Relaxed structures: Pb2SnO3

Sheets with different numbers of (100) layers were taken from layered Pb2SnO3, stacked as in the bulk. Indices refer to the conventional cell of the ordered crystal (P21/m). On the tetragonal axes of the simpler crystal in which Sn and Pb aren't told apart, (100) is of the type {001}. Each sheet stands free in vacuum, and its atoms and in-plane lattice relaxed.

A sheet of Pb2SnO3 (P21/m), 1 layer, relaxed in rev-vdW-DF2 (VASP):
12
Lattice="11.2876 0 0 0 4.0979 0 0 0 15.5197" pbc="T T F"
Pb 8.549 3.073 6.499
Sn 0.912 3.073 6.618
Pb 4.645 3.073 6.562
O 0.856 1.024 7.616
O 4.659 1.024 7.731
O 8.599 1.024 7.65
O 6.628 3.073 7.789
O 2.689 3.073 7.87
O 10.431 3.073 7.904
Sn 10.376 1.024 8.901
Pb 2.738 1.024 9.021
Pb 6.643 1.024 8.958

A sheet of Pb2SnO3 (P21/m), 2 layers, relaxed in rev-vdW-DF2 (VASP):
24
Lattice="11.5582 0 0 0 4.0345 0 0 0 20.5154" pbc="T T F"
Pb 8.767 3.026 6.45
Pb 4.75 3.026 6.495
Sn 0.923 3.026 6.605
O 8.804 1.009 7.635
O 0.861 1.009 7.655
O 4.793 1.009 7.692
O 6.793 3.026 7.672
O 2.763 3.026 7.762
O 10.666 3.026 7.856
Pb 6.788 1.009 8.867
Sn 10.612 1.009 8.867
Pb 2.815 1.009 8.979
Pb 8.803 3.026 11.536
Sn 1.005 3.026 11.648
Pb 4.829 3.026 11.649
O 0.952 1.009 12.659
O 4.824 1.009 12.844
O 8.855 1.009 12.754
O 6.824 3.026 12.823
O 2.813 3.026 12.881
O 10.756 3.026 12.86
Sn 10.694 1.009 13.91
Pb 6.867 1.009 14.02
Pb 2.851 1.009 14.066
